Crystal record: CoMoO3F2 (Cmcm)

The starting structure is that of CuWO3F2 (P21/m), with Cu replaced by Co, and W replaced by Mo.

VASP relaxed the atoms and the lattice in PBE+U, with PBE PAW potentials (O, F, Co, Mo_pv), a 520 eV cutoff, Gaussian smearing of 0.05 eV, U = 3.32 eV on Co d, U = 4.38 eV on Mo d and 7×2×7 k-points along the computed cell's own vectors. r2SCAN was run once at that geometry, with no U, from the same starting spins. The spins are collinear and spin–orbit coupling is left out, so no moment has an orbital part. An atom's moment is the part within a sphere round it, so the atoms' moments needn't add up to the cell's. In a test, such moments on V to Ni lay typically 0.2 to 0.4 μB from measured ordered moments. In a test, a search of spin orders like the one below ended with antiparallel spins for three in four known antiferromagnets, and with parallel ones for seven in eight ferromagnets.

Computing times, on virtual CPUs of a shared server
Method | k-points | Work | Runs | Total CPU time
PBE+U (VASP) | 7×2×7 | 1 cell of 14 atoms, relaxed | 7 | 13 h
r2SCAN (VASP) | 7×2×7 | 1 cell of 14 atoms, fixed geometry | 1 | 1.7 h
A total includes any relaxation, mostly from another method's geometry, and further runs for band edges, spin states, other properties or references, whose cells and meshes can differ.

The PBE+U formation energy is against the pure elements, each relaxed by the same method but with no U on Co or Mo. It includes the fitted corrections of Wang et al. (2021) that the Materials Project uses: −0.687 eV for each O, −0.462 eV for each F, −1.638 eV for each Co and −3.202 eV for each Mo. In a test on known compounds, such values lay typically 0.05 eV per atom from measured enthalpies, and over 0.18 in one case of ten. It doesn't show whether the crystal is stable against other compounds.

The crystal is orthorhombic (Cmcm). Its 14-atom cell in JSON:
{"lattice_angstrom": [[3.6205, 0.0, -0.1587], [0.0, 9.8744, 0.0], [-1.5861, 0.0, 5.1933]], "species": ["O", "O", "O", "O", "O", "O", "F", "F", "F", "F", "Co", "Co", "Mo", "Mo"], "fractional": [[0.1577, 0.6151, 0.8154], [0.8423, 0.3849, 0.1846], [0.8423, 0.1151, 0.1846], [0.1838, 0.25, 0.8676], [0.8162, 0.75, 0.1324], [0.1577, 0.8849, 0.8154], [0.429, 0.896, 0.3581], [0.571, 0.104, 0.6419], [0.571, 0.396, 0.6419], [0.429, 0.604, 0.3581], [0.0, 0.5, 0.5], [0.0, 0.0, 0.5], [0.7335, 0.25, 0.967], [0.2665, 0.75, 0.033]]}

Spin moments in μB, in the same order of atoms:
PBE+U: 0.02 0.02 0.02 0.00 0.00 0.02 0.05 0.05 0.05 0.05 2.78 2.78 0.03 0.03
r2SCAN: 0.04 0.04 0.04 0.00 0.00 0.04 0.06 0.06 0.06 0.06 2.76 2.76 0.00 0.00

Property | Method and value
Net spin moment of the 14-atom cell | PBE+U gives 6.00 μB, r2SCAN gives 6.00 μB
Formation energy | PBE+U gives −2.154 eV/atom
Volume | PBE+U gives 13.08 Å³ per atom

In PBE+U the state given has parallel spins, and a gap at the computed k-points. Its spins started with sizes of 4 μB on Co and 1 μB on Mo. The crystal was first relaxed from a start with parallel spins, and two other patterns of signs were then tried at that geometry. The first state is the one given. The nearest other had antiparallel spins that cancel, and lay 116 meV per atom of Co above it. An order that wasn't tried may lie lower. The relaxation kept the symmetry of the atoms and their starting spins. Any distortions of under 0.02 Å were then averaged out. The crystal started in the space group P21/m and ended in Cmcm.